MgMnPt2N (P4/mmm)

This crystal was built from MgCoNi2N (P4/mmm) by replacing Co by Mn, then replacing Ni by Pt.

The geometry is from PBEsol (VASP, 520 eV cutoff) under symmetry constraints. Single-point runs followed with the hybrid HSE06 (VASP).

Computing times, on virtual CPUs of a shared Intel Xeon server
Method | k-points | One run
PBEsol (VASP) | 9×9×9 | not given
LAK (VASP) | 9×9×9 | not given
HSE06 (VASP) | 8×8×8 | not given
PBEsol+DMFT (w2dynamics) | 14×12×12 | 6 min on 8 CPUs
One run is the wall time to compute the 5-atom cell from scratch, at fixed geometry with those k-points, plus any analysis of its bands, orbitals and charges, which differs between methods. HSE06 (VASP) takes its exact exchange from every second k-point along each axis. DMFT's k-points and times are for primitive cells, which can have fewer atoms, and one run covers its bands and all the iterations of its loop.

A machine-learned potential finds that this structure, once disturbed, distorts and gains at least 217 meV per atom. Relaxed with PBEsol (GPAW) in place of PBEsol (VASP), this cell has proportions that differ by 3%, so its geometry is uncertain. The formation energy's elemental references include antiferromagnetic fcc Mn. The anisotropy is the energy with the spins across an axis, as a mean over such directions, less that with them along it. Here that axis is the crystal's main axis of symmetry. It is the spin-orbit part alone, with no dipolar or shape energy, for a perfectly ordered crystal at 0 K, from the magnetic force theorem on a finer k-mesh than the one listed (in the first method, 15×15×17). In tests on 17 metals, PBEsol gave the measured sign for 16, but came within a factor of two for only 10. HSE06 tends to make a metal's bands too wide and its moments too large, so a GGA is often nearer to measurement. Bulk MgMnPt2N was computed with parallel spins. At its relaxed geometry under PBEsol, the lower of two antiparallel starts ends about 140 meV per magnetic atom lower, so the moment, gap and stability given are not the ground state's.

Formation energy (eV/atom): PBEsol gives −0.146
Spin moment per atom (μB): PBEsol gives 0.59, HSE06 gives 0.78
Volume per atom (Å³): PBEsol gives 13.57
Magnetocrystalline anisotropy (positive for an easy axis), in meV/atom: PBEsol gives 1.106

It has no band gap in PBEsol, and the states at the Fermi level are mainly Mn d and Pt d. It has none in HSE06 either. In GPAW, PBEsol converged to another spin state. OFR2 in the program VASP has no result, as it failed a test of convergence. RPA@PBEsol in the program VASP has no result, as its orbitals don't keep the cell's spin state. Dynamical mean-field theory (PBEsol+DMFT in w2dynamics; U = 6.8 eV and J = 0.76 eV on Mn d; a static U of 6 eV on N p) describes the paramagnet at 600 K. Such results depend on U and J, and some true Mott insulators stay metals. The paramagnet is a bad metal, in which d electrons of Mn scatter too strongly to form quasiparticles, so it has no mass enhancement. It has unscreened d moments of up to 3.3 μB.

At 0 K, the machine-learned potential MACE-MPA-0 finds it unstable, with imaginary vibration at the zone centre (down to 54i cm⁻¹).

Tetragonal, P4/mmm (No. 123), with a = 4.265 Å, c = 3.729 Å
N 1d (1/2, 1/2, 1/2)
Mg 1a (0, 0, 0)
Mn 1c (1/2, 1/2, 0)
Pt 2e (0, 1/2, 1/2)